Relaxed structures: PbTiO2S

In PbTiO2S, every S atom was replaced by Se or Te. Each began in the structure of PbTiO2S, and the atoms and the lattice relaxed within its symmetry.

PbTiO2S (P4/mmm), unstable to distortion according to a learned potential, relaxed in r2SCAN (VASP):
{"group": "P4/mmm", "cell": {"a": 3.947, "c": 4.944}, "sites": [["O", "2e", 0, 0.5, 0.5], ["Pb", "1a", 0, 0, 0], ["S", "1c", 0.5, 0.5, 0], ["Ti", "1d", 0.5, 0.5, 0.5]]}

PbTiO2S (P4/mmm), unstable to distortion according to a learned potential, relaxed in LDA (VASP):
{"group": "P4/mmm", "cell": {"a": 3.903, "c": 4.824}, "sites": [["O", "2e", 0, 0.5, 0.5], ["Pb", "1a", 0, 0, 0], ["S", "1c", 0.5, 0.5, 0], ["Ti", "1d", 0.5, 0.5, 0.5]]}

PbTiO2Se (P4/mmm), unstable to distortion according to a learned potential, relaxed in r2SCAN (VASP):
{"group": "P4/mmm", "cell": {"a": 3.993, "c": 5.172}, "sites": [["O", "2e", 0, 0.5, 0.5], ["Pb", "1a", 0, 0, 0], ["Se", "1c", 0.5, 0.5, 0], ["Ti", "1d", 0.5, 0.5, 0.5]]}

PbTiO2Se (P4/mmm), unstable to distortion according to a learned potential, relaxed in PBEsol (GPAW):
{"group": "P4/mmm", "cell": {"a": 3.97, "c": 5.123}, "sites": [["O", "2e", 0, 0.5, 0.5], ["Pb", "1a", 0, 0, 0], ["Se", "1c", 0.5, 0.5, 0], ["Ti", "1d", 0.5, 0.5, 0.5]]}

PbTiO2Se (P4/mmm), unstable to distortion according to a learned potential, relaxed in LDA (VASP):
{"group": "P4/mmm", "cell": {"a": 3.947, "c": 5.044}, "sites": [["O", "2e", 0, 0.5, 0.5], ["Pb", "1a", 0, 0, 0], ["Se", "1c", 0.5, 0.5, 0], ["Ti", "1d", 0.5, 0.5, 0.5]]}

PbTiO2Te (P4/mmm), unstable to distortion according to a learned potential, relaxed in r2SCAN (VASP):
{"group": "P4/mmm", "cell": {"a": 4.094, "c": 5.539}, "sites": [["O", "2e", 0, 0.5, 0.5], ["Pb", "1a", 0, 0, 0], ["Te", "1c", 0.5, 0.5, 0], ["Ti", "1d", 0.5, 0.5, 0.5]]}

PbTiO2Te (P4/mmm), unstable to distortion according to a learned potential, relaxed in PBEsol (GPAW):
{"group": "P4/mmm", "cell": {"a": 4.067, "c": 5.469}, "sites": [["O", "2e", 0, 0.5, 0.5], ["Pb", "1a", 0, 0, 0], ["Te", "1c", 0.5, 0.5, 0], ["Ti", "1d", 0.5, 0.5, 0.5]]}

PbTiO2Te (P4/mmm), unstable to distortion according to a learned potential, relaxed in LDA (VASP):
{"group": "P4/mmm", "cell": {"a": 4.048, "c": 5.39}, "sites": [["O", "2e", 0, 0.5, 0.5], ["Pb", "1a", 0, 0, 0], ["Te", "1c", 0.5, 0.5, 0], ["Ti", "1d", 0.5, 0.5, 0.5]]}

PbTiO2Se (P4/mmm), held on the lattice of PbTiO2S, relaxed in r2SCAN (VASP):
{"group": "P4/mmm", "cell": {"a": 3.947, "c": 4.944}, "sites": [["O", "2e", 0, 0.5, 0.5], ["Pb", "1a", 0, 0, 0], ["Se", "1c", 0.5, 0.5, 0], ["Ti", "1d", 0.5, 0.5, 0.5]]}

PbTiO2Se (P4/mmm), held on the lattice of PbTiO2S, relaxed in PBEsol (GPAW):
{"group": "P4/mmm", "cell": {"a": 3.927, "c": 4.898}, "sites": [["O", "2e", 0, 0.5, 0.5], ["Pb", "1a", 0, 0, 0], ["Se", "1c", 0.5, 0.5, 0], ["Ti", "1d", 0.5, 0.5, 0.5]]}

PbTiO2Se (P4/mmm), held on the lattice of PbTiO2S, relaxed in LDA (VASP):
{"group": "P4/mmm", "cell": {"a": 3.904, "c": 4.824}, "sites": [["O", "2e", 0, 0.5, 0.5], ["Pb", "1a", 0, 0, 0], ["Se", "1c", 0.5, 0.5, 0], ["Ti", "1d", 0.5, 0.5, 0.5]]}
